Relaxed structures: Ag2CuSn

In Ag2CuSn at 8 GPa, every Ag atom was replaced by Pd or Au. Each began in the structure of Ag2CuSn, and the atoms and the lattice relaxed at 8 GPa within its symmetry.

Pd2CuSn (P3m1), at 8 GPa, relaxed in r2SCAN (VASP):
{"group": "P3m1", "cell": {"a": 3.015, "c": 23.845}, "sites": [["Cu", "1a", 0, 0, 0.1678], ["Cu", "1c", "2/3", "1/3", 0.4166], ["Cu", "1c", "2/3", "1/3", 0.7523], ["Pd", "1a", 0, 0, 0.4934], ["Pd", "1a", 0, 0, 0.8288], ["Pd", "1c", "2/3", "1/3", 0.0895], ["Pd", "1c", "2/3", "1/3", 0.2464], ["Pd", "1c", "2/3", "1/3", 0.583], ["Pd", "1c", "2/3", "1/3", 0.9183], ["Sn", "1a", 0, 0, 0.0031], ["Sn", "1a", 0, 0, 0.3327], ["Sn", "1a", 0, 0, 0.6682]]}

Pd2CuSn (P3m1), at 8 GPa, relaxed in PBEsol (GPAW):
{"group": "P3m1", "cell": {"a": 2.953, "c": 24.22}, "sites": [["Cu", "1a", 0, 0, 0.1676], ["Cu", "1c", "2/3", "1/3", 0.4168], ["Cu", "1c", "2/3", "1/3", 0.7521], ["Pd", "1a", 0, 0, 0.4942], ["Pd", "1a", 0, 0, 0.8295], ["Pd", "1c", "2/3", "1/3", 0.0887], ["Pd", "1c", "2/3", "1/3", 0.2468], ["Pd", "1c", "2/3", "1/3", 0.5829], ["Pd", "1c", "2/3", "1/3", 0.918], ["Sn", "1a", 0, 0, 0.0028], ["Sn", "1a", 0, 0, 0.3328], ["Sn", "1a", 0, 0, 0.6679]]}

Au2CuSn (P3m1), at 8 GPa, relaxed in r2SCAN (VASP):
{"group": "P3m1", "cell": {"a": 3.018, "c": 25.943}, "sites": [["Au", "1a", 0, 0, 0.4923], ["Au", "1a", 0, 0, 0.8222], ["Au", "1c", "2/3", "1/3", 0.0982], ["Au", "1c", "2/3", "1/3", 0.2471], ["Au", "1c", "2/3", "1/3", 0.5796], ["Au", "1c", "2/3", "1/3", 0.9098], ["Cu", "1a", 0, 0, 0.1726], ["Cu", "1c", "2/3", "1/3", 0.4183], ["Cu", "1c", "2/3", "1/3", 0.7485], ["Sn", "1a", 0, 0, 0.0026], ["Sn", "1a", 0, 0, 0.3391], ["Sn", "1a", 0, 0, 0.6695]]}

Au2CuSn (P3m1), at 8 GPa, relaxed in PBEsol (GPAW):
{"group": "P3m1", "cell": {"a": 2.98, "c": 26.105}, "sites": [["Au", "1a", 0, 0, 0.4925], ["Au", "1a", 0, 0, 0.8226], ["Au", "1c", "2/3", "1/3", 0.0972], ["Au", "1c", "2/3", "1/3", 0.2476], ["Au", "1c", "2/3", "1/3", 0.58], ["Au", "1c", "2/3", "1/3", 0.9104], ["Cu", "1a", 0, 0, 0.1724], ["Cu", "1c", "2/3", "1/3", 0.4178], ["Cu", "1c", "2/3", "1/3", 0.7481], ["Sn", "1a", 0, 0, 0.0028], ["Sn", "1a", 0, 0, 0.339], ["Sn", "1a", 0, 0, 0.6695]]}
